Relaxed structures: Co5Se8

One point defect at a time was put into Co5Se8: Se-on-Co antisite (4-fold site); Co vacancy (6-fold site); H interstitial. The perfect cell has 26 atoms. Its lattice was held, and the atoms relaxed.

Co5Se8 (I-4m2), relaxed in r2SCAN+rVV10:
{"group": "I-4m2", "cell": {"a": 6.896, "c": 9.752}, "sites": [["Co", "2a", 0, 0, 0], ["Co", "8i", 0, 0.2431, 0.6215], ["Se", "8i", 0, 0.2326, 0.3837], ["Se", "8i", 0, 0.2641, 0.8676]]}

A neutral Se-on-Co antisite (4-fold site) in Co5Se8 (I-4m2), 26-atom cell, relaxed in r2SCAN:
{"group": "P-4m2", "cell": {"a": 6.936, "c": 9.81}, "sites": [["Co", "1c", 0.5, 0.5, 0.5], ["Co", "4j", 0, 0.2445, 0.6152], ["Co", "4k", 0.262, 0.5, 0.8751], ["Se", "1a", 0, 0, 0], ["Se", "4j", 0, 0.2318, 0.3817], ["Se", "4j", 0, 0.2955, 0.8471], ["Se", "4k", 0.2373, 0.5, 0.626], ["Se", "4k", 0.2677, 0.5, 0.1151]]}

A neutral Se-on-Co antisite (4-fold site) in Co5Se8 (I-4m2), 26-atom cell, relaxed in PBEsol:
{"group": "P-4m2", "cell": {"a": 6.832, "c": 9.662}, "sites": [["Co", "1c", 0.5, 0.5, 0.5], ["Co", "4j", 0, 0.2292, 0.6045], ["Co", "4k", 0.2598, 0.5, 0.8703], ["Se", "1a", 0, 0, 0], ["Se", "4j", 0, 0.2477, 0.3684], ["Se", "4j", 0, 0.293, 0.8385], ["Se", "4k", 0.2332, 0.5, 0.6211], ["Se", "4k", 0.2641, 0.5, 0.1142]]}

A neutral Se-on-Co antisite (4-fold site) in Co5Se8 (I-4m2), 26-atom cell, relaxed in r2SCAN+rVV10:
{"group": "P-4m2", "cell": {"a": 6.896, "c": 9.752}, "sites": [["Co", "1c", 0.5, 0.5, 0.5], ["Co", "4j", 0, 0.2439, 0.6149], ["Co", "4k", 0.2621, 0.5, 0.8753], ["Se", "1a", 0, 0, 0], ["Se", "4j", 0, 0.2347, 0.3802], ["Se", "4j", 0, 0.2951, 0.847], ["Se", "4k", 0.2373, 0.5, 0.626], ["Se", "4k", 0.2649, 0.5, 0.1164]]}

A neutral Co vacancy (6-fold site) in Co5Se8 (I-4m2), 26-atom cell, relaxed in r2SCAN:
25
Lattice="0 4.9048 4.9048 0 4.9048 -4.9048 -9.8097 0 0" pbc="T T T"
Co -9.799 4.885 -4.885
Se -3.747 3.764 -3.764
Se -8.53 3.56 -3.56
Co -6.093 3.627 -3.627
Se -1.287 6.174 -3.552
Se -8.709 1.308 -1.308
Se -6.241 3.724 -1.314
Se -3.664 6.244 -1.34
Se -1.287 8.457 -1.269
Se -3.504 1.165 -1.165
Co -8.627 3.668 -1.164
Co -1.22 6.058 -1.153
Se -1.157 3.738 -1.093
Se -8.715 5.999 -1.094
Co -4.949 4.921 -0.016
Se -5.96 0.999 0.78
Co -3.689 1.196 1.117
Se -8.68 3.742 1.163
Co -1.194 3.687 1.218
Se -1.157 5.998 1.167
Co -8.627 6.069 1.236
Se -6.241 6.219 1.181
Se -3.611 3.604 1.301
Co -3.689 3.787 3.708
Se -5.96 4.125 3.906

A neutral Co vacancy (6-fold site) in Co5Se8 (I-4m2), 26-atom cell, relaxed in PBEsol:
25
Lattice="0 4.8309 4.8309 0 4.8309 -4.8309 -9.6624 0 0" pbc="T T T"
Co -9.653 4.801 -4.801
Se -3.692 3.701 -3.701
Co -6.011 3.582 -3.582
Se -8.389 3.502 -3.502
Se -1.267 6.088 -3.499
Se -8.547 1.282 -1.282
Se -6.151 3.649 -1.286
Se -3.589 6.148 -1.317
Se -1.267 8.33 -1.257
Se -3.495 1.174 -1.174
Co -8.507 3.608 -1.137
Se -1.171 3.645 -1.116
Se -8.55 5.925 -1.094
Co -1.186 5.952 -1.121
Co -4.856 4.842 -0.011
Se -5.89 1.03 0.779
Co -3.634 1.188 1.104
Co -1.165 3.646 1.185
Se -8.527 3.66 1.171
Se -1.171 5.946 1.186
Co -8.507 5.968 1.223
Se -6.151 6.117 1.182
Se -3.542 3.546 1.285
Co -3.634 3.727 3.643
Se -5.89 4.052 3.801

A neutral Co vacancy (6-fold site) in Co5Se8 (I-4m2), 26-atom cell, relaxed in r2SCAN+rVV10:
25
Lattice="0 4.8762 4.8762 0 4.8762 -4.8762 -9.7523 0 0" pbc="T T T"
Co -9.74 4.855 -4.855
Se -3.718 3.734 -3.734
Co -6.059 3.608 -3.608
Se -8.48 3.54 -3.54
Se -1.278 6.138 -3.534
Se -8.647 1.298 -1.298
Se -6.201 3.691 -1.301
Se -3.641 6.206 -1.33
Se -1.278 8.41 -1.262
Se -3.498 1.172 -1.172
Co -8.576 3.646 -1.157
Se -1.161 3.705 -1.101
Se -8.647 5.975 -1.099
Co -1.209 6.023 -1.146
Co -4.915 4.889 -0.013
Se -5.94 1.009 0.785
Co -3.671 1.192 1.112
Se -8.617 3.709 1.167
Co -1.186 3.667 1.209
Co -8.576 6.033 1.23
Se -1.161 5.977 1.172
Se -6.201 6.177 1.185
Se -3.588 3.584 1.293
Co -3.671 3.765 3.684
Se -5.94 4.091 3.867

A neutral H interstitial in Co5Se8 (I-4m2), 26-atom cell, relaxed in r2SCAN:
27
Lattice="0 4.9048 4.9048 0 4.9048 -4.9048 -9.8097 0 0" pbc="T T T"
Se -3.764 3.786 -3.76
Co -6.083 3.729 -3.684
Se -6.168 3.627 -1.278
Se -3.597 6.222 -1.283
Co -6.083 1.22 -1.176
Co -8.567 3.726 -1.179
Se -8.666 6.045 -1.152
Co -1.173 6.146 -1.174
Se -3.764 1.145 -1.119
Se -1.095 3.808 -1.096
Co -4.877 4.925 0.02
Co -9.714 0.101 0.101
H -8.866 0.945 0.945
Se -6.053 1.143 1.143
Se -8.666 3.753 1.14
Se -1.126 6.049 1.144
Co -3.72 1.2 1.2
Co -1.173 3.731 1.241
Co -8.619 6.081 1.177
Se -1.358 1.321 1.321
Se -3.597 3.622 1.317
Se -6.186 6.211 1.306
Se -8.492 8.453 1.309
Se -8.492 6.214 3.548
Co -3.684 3.73 3.73
Se -1.265 3.653 3.653
Se -6.012 3.796 3.796

A neutral H interstitial in Co5Se8 (I-4m2), 26-atom cell, relaxed in PBEsol:
27
Lattice="0 4.8309 4.8309 0 4.8309 -4.8309 -9.6624 0 0" pbc="T T T"
Se -3.688 3.699 -3.676
Co -5.992 3.679 -3.637
Se -6.075 3.568 -1.262
Se -3.537 6.131 -1.269
Co -5.992 1.194 -1.152
Co -8.441 3.675 -1.156
Se -8.502 5.98 -1.175
Se -3.688 1.155 -1.132
Se -1.097 3.738 -1.093
Co -1.141 6.058 -1.146
Co -4.802 4.85 0.019
Co -9.583 0.089 0.089
H -8.711 0.95 0.95
Se -8.502 3.656 1.149
Co -8.509 5.967 1.136
Se -5.997 1.153 1.153
Co -3.68 1.171 1.171
Co -1.141 3.685 1.228
Se -1.146 5.986 1.155
Se -1.343 1.308 1.308
Se -3.537 3.562 1.3
Se -6.103 6.117 1.286
Se -8.363 8.317 1.291
Se -8.363 6.122 3.486
Se -1.246 3.601 3.601
Se -5.938 3.713 3.713
Co -3.625 3.685 3.685

A neutral H interstitial in Co5Se8 (I-4m2), 26-atom cell, relaxed in r2SCAN+rVV10:
27
Lattice="0 4.8762 4.8762 0 4.8762 -4.8762 -9.7523 0 0" pbc="T T T"
Co -6.049 3.705 -3.662
Se -3.732 3.751 -3.726
Se -6.132 3.608 -1.269
Se -3.575 6.185 -1.275
Co -6.049 1.215 -1.171
Co -8.518 3.704 -1.172
Se -8.601 6.021 -1.16
Co -1.163 6.11 -1.164
Se -3.732 1.15 -1.125
Se -1.101 3.775 -1.102
Co -4.848 4.897 0.021
Co -9.659 0.1 0.1
H -8.807 0.945 0.945
Se -6.029 1.147 1.147
Se -8.601 3.717 1.145
Co -3.7 1.192 1.192
Co -1.163 3.712 1.233
Co -8.575 6.041 1.165
Se -1.136 6.027 1.151
Se -1.35 1.314 1.314
Se -3.575 3.601 1.308
Se -6.153 6.172 1.296
Se -8.445 8.401 1.299
Se -8.445 6.176 3.525
Se -1.253 3.635 3.635
Co -3.66 3.709 3.709
Se -5.986 3.764 3.764
